Relaxed structures: VAl3

In VAl3, one V atom in 9 was replaced by Si, As or Ir. All runs used one cell of 36 atoms, in which the atoms and the lattice relaxed.

VAl3 (I4/mmm), relaxed in SOGGA11 (VASP):
{"group": "I4/mmm", "cell": {"a": 3.803, "c": 8.391}, "sites": [["Al", "2b", 0, 0, 0.5], ["Al", "4d", 0, 0.5, 0.25], ["V", "2a", 0, 0, 0]]}

Si substituting for V in VAl3 (I4/mmm), 1 in 9, relaxed in r2SCAN (our DFT code):
{"group": "I4/mmm", "cell": {"a": 11.335, "c": 8.188}, "sites": [["Al", "2b", 0, 0, 0.5], ["Al", "4d", 0, 0.5, 0.25], ["Al", "8h", 0.1688, 0.1688, 0], ["Al", "8j", 0, 0.3338, 0.5], ["Al", "16k", 0.1666, 0.3334, 0.25], ["Al", "16n", 0, 0.1699, 0.2498], ["Si", "2a", 0, 0, 0], ["V", "8h", 0.1646, 0.1646, 0.5], ["V", "8i", 0, 0.3349, 0]]}

Si substituting for V in VAl3 (I4/mmm), 1 in 9, relaxed in PBEsol (our DFT code):
{"group": "I4/mmm", "cell": {"a": 11.32, "c": 8.2}, "sites": [["Al", "2b", 0, 0, 0.5], ["Al", "4d", 0, 0.5, 0.25], ["Al", "8h", 0.1688, 0.1688, 0], ["Al", "8j", 0, 0.3338, 0.5], ["Al", "16k", 0.1666, 0.3334, 0.25], ["Al", "16n", 0, 0.1701, 0.2502], ["Si", "2a", 0, 0, 0], ["V", "8h", 0.1645, 0.1645, 0.5], ["V", "8i", 0, 0.3351, 0]]}

Si substituting for V in VAl3 (I4/mmm), 1 in 9, relaxed in SOGGA11 (VASP):
{"group": "I4/mmm", "cell": {"a": 11.524, "c": 8.351}, "sites": [["Al", "2b", 0, 0, 0.5], ["Al", "4d", 0, 0.5, 0.25], ["Al", "8h", 0.1685, 0.1685, 0], ["Al", "8j", 0, 0.334, 0.5], ["Al", "16k", 0.1666, 0.3334, 0.25], ["Al", "16n", 0, 0.1706, 0.2507], ["Si", "2a", 0, 0, 0], ["V", "8h", 0.1645, 0.1645, 0.5], ["V", "8i", 0, 0.335, 0]]}

Si substituting for V in VAl3 (I4/mmm), 1 in 9, relaxed in r2SCAN+SOC (our DFT code):
{"group": "I4/mmm", "cell": {"a": 11.335, "c": 8.188}, "sites": [["Al", "2b", 0, 0, 0.5], ["Al", "4d", 0, 0.5, 0.25], ["Al", "8h", 0.1688, 0.1688, 0], ["Al", "8j", 0, 0.3338, 0.5], ["Al", "16k", 0.1666, 0.3334, 0.25], ["Al", "16n", 0, 0.1699, 0.2497], ["Si", "2a", 0, 0, 0], ["V", "8h", 0.1646, 0.1646, 0.5], ["V", "8i", 0, 0.3349, 0]]}

Si substituting for V in VAl3 (I4/mmm), 1 in 9, relaxed in HSE06 (our DFT code):
{"group": "I4/mmm", "cell": {"a": 11.314, "c": 8.204}, "sites": [["Al", "2b", 0, 0, 0.5], ["Al", "4d", 0, 0.5, 0.25], ["Al", "8h", 0.1701, 0.1701, 0], ["Al", "8j", 0, 0.3343, 0.5], ["Al", "16k", 0.1666, 0.3334, 0.25], ["Al", "16n", 0, 0.1701, 0.2512], ["Si", "2a", 0, 0, 0], ["V", "8h", 0.1646, 0.1646, 0.5], ["V", "8i", 0, 0.3339, 0]]}

As substituting for V in VAl3 (I4/mmm), 1 in 9, relaxed in r2SCAN (our DFT code):
{"group": "I4mm", "cell": {"a": 11.33, "c": 8.307}, "sites": [["Al", "2a", 0, 0, 0.4929], ["Al", "4b", 0, 0.5, 0.2516], ["Al", "8c", 0.1659, 0.1659, 0.0032], ["Al", "8d", 0, 0.1694, 0.2529], ["Al", "8d", 0, 0.1748, 0.7407], ["Al", "8d", 0, 0.3346, 0.4972], ["Al", "16e", 0.1666, 0.3331, 0.2539], ["As", "2a", 0, 0, 0.922], ["V", "8c", 0.1663, 0.1663, 0.5018], ["V", "8d", 0, 0.335, 0.0048]]}

As substituting for V in VAl3 (I4/mmm), 1 in 9, relaxed in PBEsol (our DFT code):
{"group": "I4mm", "cell": {"a": 11.315, "c": 8.307}, "sites": [["Al", "2a", 0, 0, 0.5049], ["Al", "4b", 0, 0.5, 0.2473], ["Al", "8c", 0.1661, 0.1661, 0.9958], ["Al", "8d", 0, 0.1693, 0.7463], ["Al", "8d", 0, 0.1745, 0.2583], ["Al", "8d", 0, 0.3345, 0.5016], ["Al", "16e", 0.1667, 0.3331, 0.7451], ["As", "2a", 0, 0, 0.0728], ["V", "8c", 0.1663, 0.1663, 0.4972], ["V", "8d", 0, 0.3351, 0.9941]]}

As substituting for V in VAl3 (I4/mmm), 1 in 9, relaxed in SOGGA11 (VASP):
{"group": "I4mm", "cell": {"a": 11.511, "c": 8.478}, "sites": [["Al", "2a", 0, 0, 0.4912], ["Al", "4b", 0, 0.5, 0.2519], ["Al", "8c", 0.1645, 0.1645, 0.007], ["Al", "8d", 0, 0.1693, 0.2533], ["Al", "8d", 0, 0.176, 0.7393], ["Al", "8d", 0, 0.3347, 0.4962], ["Al", "16e", 0.1668, 0.3329, 0.7556], ["As", "2a", 0, 0, 0.9145], ["V", "8c", 0.1667, 0.1667, 0.5026], ["V", "8d", 0, 0.3348, 0.0058]]}

As substituting for V in VAl3 (I4/mmm), 1 in 9, relaxed in r2SCAN+SOC (our DFT code):
{"group": "I4mm", "cell": {"a": 11.331, "c": 8.306}, "sites": [["Al", "2a", 0, 0, 0.4934], ["Al", "4b", 0, 0.5, 0.2522], ["Al", "8c", 0.1659, 0.1659, 0.0037], ["Al", "8d", 0, 0.1694, 0.2534], ["Al", "8d", 0, 0.1748, 0.7412], ["Al", "8d", 0, 0.3346, 0.4977], ["Al", "16e", 0.1666, 0.3331, 0.2545], ["As", "2a", 0, 0, 0.9226], ["V", "8c", 0.1663, 0.1663, 0.5024], ["V", "8d", 0, 0.335, 0.0053]]}

As substituting for V in VAl3 (I4/mmm), 1 in 9, relaxed in HSE06 (our DFT code):
{"group": "I4mm", "cell": {"a": 11.305, "c": 8.324}, "sites": [["Al", "2a", 0, 0, 0.5074], ["Al", "4b", 0, 0.5, 0.2472], ["Al", "8c", 0.1664, 0.1664, 0.9951], ["Al", "8d", 0, 0.1694, 0.7456], ["Al", "8d", 0, 0.1751, 0.259], ["Al", "8d", 0, 0.3348, 0.5018], ["Al", "16e", 0.1666, 0.3332, 0.7443], ["As", "2a", 0, 0, 0.081], ["V", "8c", 0.1661, 0.1661, 0.4973], ["V", "8d", 0, 0.3346, 0.9936]]}

Ir substituting for V in VAl3 (I4/mmm), 1 in 9, relaxed in r2SCAN (our DFT code):
{"group": "I4/mmm", "cell": {"a": 11.293, "c": 8.161}, "sites": [["Al", "2b", 0, 0, 0.5], ["Al", "4d", 0, 0.5, 0.25], ["Al", "8h", 0.1659, 0.1659, 0], ["Al", "8j", 0, 0.3336, 0.5], ["Al", "16k", 0.1664, 0.3336, 0.25], ["Al", "16n", 0, 0.1686, 0.2489], ["Ir", "2a", 0, 0, 0], ["V", "8h", 0.1646, 0.1646, 0.5], ["V", "8i", 0, 0.3371, 0]]}

Ir substituting for V in VAl3 (I4/mmm), 1 in 9, relaxed in PBEsol (our DFT code):
{"group": "I4/mmm", "cell": {"a": 11.275, "c": 8.168}, "sites": [["Al", "2b", 0, 0, 0.5], ["Al", "4d", 0, 0.5, 0.25], ["Al", "8h", 0.1659, 0.1659, 0], ["Al", "8j", 0, 0.3335, 0.5], ["Al", "16k", 0.1664, 0.3336, 0.25], ["Al", "16n", 0, 0.1686, 0.2489], ["Ir", "2a", 0, 0, 0], ["V", "8h", 0.1646, 0.1646, 0.5], ["V", "8i", 0, 0.3376, 0]]}

Ir substituting for V in VAl3 (I4/mmm), 1 in 9, relaxed in SOGGA11 (VASP):
{"group": "I4/mmm", "cell": {"a": 11.461, "c": 8.303}, "sites": [["Al", "2b", 0, 0, 0.5], ["Al", "4d", 0, 0.5, 0.25], ["Al", "8h", 0.1643, 0.1643, 0], ["Al", "8j", 0, 0.3333, 0.5], ["Al", "16k", 0.1665, 0.3335, 0.25], ["Al", "16n", 0, 0.1685, 0.2481], ["Ir", "2a", 0, 0, 0], ["V", "8h", 0.1645, 0.1645, 0.5], ["V", "8i", 0, 0.3377, 0]]}

Ir substituting for V in VAl3 (I4/mmm), 1 in 9, relaxed in r2SCAN+SOC (our DFT code):
{"group": "I4/mmm", "cell": {"a": 11.293, "c": 8.161}, "sites": [["Al", "2b", 0, 0, 0.5], ["Al", "4d", 0, 0.5, 0.25], ["Al", "8h", 0.166, 0.166, 0], ["Al", "8j", 0, 0.3336, 0.5], ["Al", "16k", 0.1664, 0.3336, 0.25], ["Al", "16n", 0, 0.1686, 0.2489], ["Ir", "2a", 0, 0, 0], ["V", "8h", 0.1647, 0.1647, 0.5], ["V", "8i", 0, 0.3371, 0]]}

Ir substituting for V in VAl3 (I4/mmm), 1 in 9, relaxed in HSE06 (our DFT code):
{"group": "I4/mmm", "cell": {"a": 11.266, "c": 8.168}, "sites": [["Al", "2b", 0, 0, 0.5], ["Al", "4d", 0, 0.5, 0.25], ["Al", "8h", 0.1663, 0.1663, 0], ["Al", "8j", 0, 0.334, 0.5], ["Al", "16k", 0.1664, 0.3336, 0.25], ["Al", "16n", 0, 0.1685, 0.2495], ["Ir", "2a", 0, 0, 0], ["V", "8h", 0.1646, 0.1646, 0.5], ["V", "8i", 0, 0.3364, 0]]}
